Relaxed structures: MoN

One point defect at a time was put into MoN: N vacancy; Mo vacancy (site 2 of 2); O interstitial. The perfect cell has 32 atoms. Its lattice was held, and the atoms relaxed.

A neutral O interstitial in MoN (P63/mmc), 32-atom cell, relaxed in PBE (Quantum ESPRESSO):
{"group": "P3m1", "cell": {"a": 5.713, "c": 11.4}, "sites": [["Mo", "1c", "2/3", "1/3", 0.2277], ["Mo", "1c", "2/3", "1/3", 0.4883], ["Mo", "1c", "2/3", "1/3", 0.7489], ["Mo", "1c", "2/3", "1/3", 0.9937], ["Mo", "3d", 0.1671, 0.3343, 0.7588], ["Mo", "3d", 0.1675, 0.3349, 0.2495], ["Mo", "3d", 0.1692, 0.3384, 0.0021], ["Mo", "3d", 0.1771, 0.3543, 0.5171], ["N", "1a", 0, 0, 0.6466], ["N", "1a", 0, 0, 0.8795], ["N", "1b", "1/3", "2/3", 0.1331], ["N", "1b", "1/3", "2/3", 0.3722], ["N", "3d", 0.0017, 0.5008, 0.6319], ["N", "3d", 0.3245, 0.1622, 0.1221], ["N", "3d", 0.3769, 0.1884, 0.3473], ["N", "3d", 0.5011, 0.0022, 0.8721], ["O", "1a", 0, 0, 0.4428]]}
